Crystal record: NiSn2 (P-3m1)

NiSn2 was modelled from NiAl2 (P-3m1; itself made from Al by substitution) by replacing Al by Sn.

How was it computed?
Structure relaxed by PBEsol in a DFT program. Relaxed separately: the machine-learned potential MACE-MPA-0 and r2SCAN.

Computing times, on virtual CPUs of a shared Intel Xeon (Granite Rapids) server
Method | k-points | One run
PBEsol | 15×15×6 | 35 s on 1 CPU
r2SCAN | 15×15×6 | 52 s on 1 CPU
MACE-MPA-0 | n/a | under 1 s on 1 CPU
One run is the wall time to compute the 3-atom cell from scratch, at fixed geometry with those k-points, plus any analysis of its bands, orbitals and charges, which differs between methods.

The cell's proportions changed by 28% as it relaxed. A machine-learned potential finds that this structure, once disturbed, distorts and gains at least 37 meV per atom. The density of states is a broadened average over interpolated bands, and can be 20% or more from the value at the Fermi level itself. The properties listed below are for a state with no moment on Ni.

What does the calculation predict?
Formation energy (eV/atom): PBEsol gives −0.099, MACE-MPA-0 gives −0.037, r2SCAN gives 0.045
Volume per atom (Å³): PBEsol gives 19.83, MACE-MPA-0 gives 21.08, r2SCAN gives 20.27
Bulk modulus (GPa): PBEsol gives 78, MACE-MPA-0 gives 68
Density of states at E_F (states/eV per atom): PBEsol gives 0.41, r2SCAN gives 0.39
Shear modulus (GPa): PBEsol gives 26, MACE-MPA-0 gives 9

It has no band gap in PBEsol, and the states at the Fermi level are mainly Sn p and Ni d.

What is known of its stability?
At 0 K, PBEsol finds no imaginary vibration at the zone centre, though MACE-MPA-0 finds it unstable, with imaginary vibration in a supercell of 24 atoms (down to 89i cm⁻¹).

Where are the atoms?
The crystal is trigonal (P-3m1). Its primitive cell in JSON:
{"lattice_angstrom": [[3.4318, 0.0, 0.0], [-1.7159, 2.9721, 0.0], [0.0, 0.0, 5.8317]], "species": ["Sn", "Sn", "Ni"], "fractional": [[0.3333, 0.6667, 0.7821], [0.6667, 0.3333, 0.2179], [0.0, 0.0, 0.5]]}